Crystal record: ScTaIr2Sb2 (Pmn21)

This crystal was derived from YNbIr2Sb2 (Pmn21) by replacing Nb by Ta, then replacing Y by Sc.

How was it computed?
Structure relaxed by r2SCAN in the program VASP. Also run on that structure: the hybrid HSE06 (VASP). Relaxed separately: PBEsol (VASP) and the machine-learned potential PET-MAD-S 1.6.

Computing times, on virtual CPUs of a shared Intel Xeon server
Method | k-points | One run
r2SCAN (VASP) | 6×3×4 | not given
r2SCAN (GPAW) | 6×3×4 | 11 min on 8 CPUs
PBEsol (VASP) | 6×3×4 | not given
r2SCAN+rVV10 (VASP) | 6×3×4 | not given
HLE17 (VASP) | 6×3×4 | not given
PBE0 (VASP) | 3×2×2 | not given
HSE06 (VASP) | 3×2×2 | not given
PET-MAD-S 1.6 | n/a | under 1 s on 1 CPU
One run is the wall time to compute the 12-atom cell from scratch, at fixed geometry with those k-points, plus any analysis of its bands, orbitals and charges, which differs between methods.

Spin-orbit coupling is left out of the properties listed below, though the crystal holds Ir and Sb. A review of the runs doubts the harmonic-mean hole mass, as the result may have an error that comes from the set-up or the analysis.

Where are the atoms?
Orthorhombic, Pmn21 (No. 31), with a = 4.422 Å, b = 8.847 Å, c = 6.248 Å
Sc 2a (0, 0.124, 0.001)
Ta 2a (0, 0.623, 0.988)
Sb 2a (0, 0.120, 0.504), 2a (0, 0.632, 0.483)
Ir 2a (0, 0.386, 0.729), 2a (0, 0.861, 0.760)

What does the calculation predict?
Band gap (eV): r2SCAN gives 0.88, HSE06 gives 1.33, PBEsol gives 0.67
Formation energy (eV/atom): r2SCAN gives −0.913, PBEsol gives −0.771, PET-MAD-S 1.6 gives −0.844
Volume per atom (Å³): r2SCAN gives 20.37, PBEsol gives 20.03, PET-MAD-S 1.6 gives 20.40
Bulk modulus (GPa): PET-MAD-S 1.6 gives 138
Harmonic-mean electron mass (m_e): r2SCAN gives 0.601, PBEsol gives 0.587
Harmonic-mean hole mass (m_e): r2SCAN gives 0.67, PBEsol gives 0.71

In r2SCAN the gap is indirect; the conduction edge is mainly Ta d. PBE0 typically makes a semiconductor's gap 0.5 eV too wide. The hybrid PBE0 in the program VASP disagrees on the band gap, giving 2.03 eV.

What is known of its stability?
At 0 K, PET-MAD-S 1.6 finds no imaginary vibration in a supercell of 48 atoms.